Monoclinic Rb2KTlBr4 from first principles

Rb2KTlBr4 was derived from Rb2KTlI4 (P2/m) by replacing I by Br.

Method
We optimised the atoms and lattice with plane-wave HSE06 in our DFT code, keeping the symmetry. For comparison we relaxed it with r2SCAN (our DFT code) and r2SCAN+SOC (our DFT code).

Computing times, on virtual CPUs of a shared AMD EPYC server
Method | k-points | One run
HSE06 (our DFT code) | 3×5×3 | 43 s on 2 CPUs
r2SCAN (our DFT code) | 3×5×3 | 60 s on 1 CPU
r2SCAN+SOC (our DFT code) | 3×5×3 | 61 s on 1 CPU
One run is the wall time to compute the 8-atom cell from scratch, at fixed geometry with those k-points, plus any analysis of its bands, orbitals and charges, which differs between methods.

The formation energy's elemental references include the Br2 molecule.

Structure
The crystal is monoclinic, P2/m (No. 10), with a = 8.376 Å, b = 4.840 Å, c = 8.387 Å, β = 109.4°. Its sites are K 1e (1/2, 1/2, 0); Rb 1a (0, 0, 0), 1f (0, 1/2, 1/2); Br 2m (0.740, 0, 0.245), 2n (0.258, 1/2, 0.250); Tl 1g (1/2, 0, 1/2). Rb has 6 Br at 3.45 to 3.48 Å; K has 6 Br at 3.37 Å; Tl has 6 Br at 3.39 Å.

Properties
Property | Method and value
Band gap (eV) | HSE06 gives 4.66, r2SCAN gives 4.18, r2SCAN+SOC gives 3.90
Formation energy (eV/atom) | HSE06 gives −1.692, r2SCAN gives −1.824, r2SCAN+SOC gives −1.801
Volume per atom (Å³) | HSE06 gives 40.08, r2SCAN gives 39.08, r2SCAN+SOC gives 38.99
Harmonic-mean electron mass (m_e) | r2SCAN gives 0.592, r2SCAN+SOC gives 0.721

In HSE06 the gap is nearly direct. LDA in the program GPAW disagrees on the volume per atom, giving 34.83 Å³. Local-orbital LDA in the program CP2K disagrees on the volume per atom, giving 35.49 Å³. The hybrid MN15 in the program VASP has no result, as it failed a test of convergence.

Stability
At 0 K, HSE06 finds no imaginary vibration at the zone centre.